Orthorhombic HfZrW2O8 from first principles

This crystal was derived from HfTiO4 (I-4m2; itself made from TiO2 by substitution) by replacing 50% of the Hf by Zr in an ordered pattern, then replacing Ti by Si, then replacing Si by W.

The geometry is from PBEsol (VASP, 520 eV cutoff) under symmetry constraints. Values from the machine-learned potential SevenNet-l3i5 follow a separate relaxation.

Computing times, on virtual CPUs of a shared server
Method | k-points | One run
PBEsol (VASP) | 6×6×6 | 2.9 min on 2 CPUs
SCAN (VASP) | 6×6×6 | 2.6 min on 6 CPUs
SevenNet-l3i5 | n/a | under 1 s on 1 CPU
One run is the wall time to compute the 12-atom cell from scratch, at fixed geometry with those k-points, plus any analysis of its bands, orbitals and charges, which differs between methods.

The density of states is a broadened average over interpolated bands, and can be 20% or more from the value at the Fermi level itself. The orbitals' densities at the program's own Fermi level add up to more than the PBEsol density of states. Two such values in three are over 10% too low, and some by half.

The crystal is orthorhombic (C222). Its primitive cell in JSON:
{"lattice_angstrom": [[-5.6792, 0.0, 0.0], [0.0, 0.0, 5.6701], [0.0, 4.652, 2.835]], "species": ["O", "O", "O", "O", "O", "O", "O", "O", "W", "W", "Zr", "Hf"], "fractional": [[0.75, 0.7546, 0.9908], [0.25, 0.2678, 0.9643], [0.0051, 0.7788, 0.4423], [0.4949, 0.279, 0.4423], [0.75, 0.2454, 0.0092], [0.25, 0.7322, 0.0357], [0.4949, 0.721, 0.5577], [0.0051, 0.2212, 0.5577], [0.991, 0.0, 0.0], [0.509, 0.5, 0.0], [0.75, 0.0, 0.5], [0.25, 0.5, 0.5]]}

Formation energy (eV/atom): PBEsol gives −2.567
Volume per atom (Å³): PBEsol gives 12.48, SevenNet-l3i5 gives 14.29
Density of states within 0.4 eV of E_F (states/eV per atom): PBEsol gives 0.40

It has no band gap in PBEsol, and the states at the Fermi level are mainly W d.

At 0 K, SevenNet-l3i5 finds it unstable, with imaginary vibration at the zone centre (down to 96i cm⁻¹).